Relaxed structures: CsW2O6

In CsW2O6, every O atom was replaced by N or S. Each began in the structure of CsW2O6, and the atoms and the lattice relaxed within its symmetry.

CsW2N6 (Fd-3m), unstable to distortion according to a learned potential, relaxed in PBEsol (VASP):
{"group": "Fd-3m", "origin": 2, "cell": {"a": 10.647}, "sites": [["Cs", "8a", 0.125, 0.125, 0.125], ["N", "48f", 0.0541, 0.375, 0.875], ["W", "16d", 0, 0, 0.5]]}

CsW2S6 (Fd-3m), unstable to distortion according to a learned potential, relaxed in PBEsol (VASP):
{"group": "Fd-3m", "origin": 2, "cell": {"a": 12.477}, "sites": [["Cs", "8a", 0.125, 0.125, 0.125], ["S", "48f", 0.0647, 0.375, 0.875], ["W", "16d", 0, 0, 0.5]]}

CsW2N6 (Fd-3m), held on the lattice of CsW2O6, relaxed in PBEsol (VASP):
{"group": "Fd-3m", "origin": 2, "cell": {"a": 10.347}, "sites": [["Cs", "8b", 0.125, 0.125, 0.625], ["N", "48f", 0.0633, 0.375, 0.375], ["W", "16c", 0, 0, 0]]}
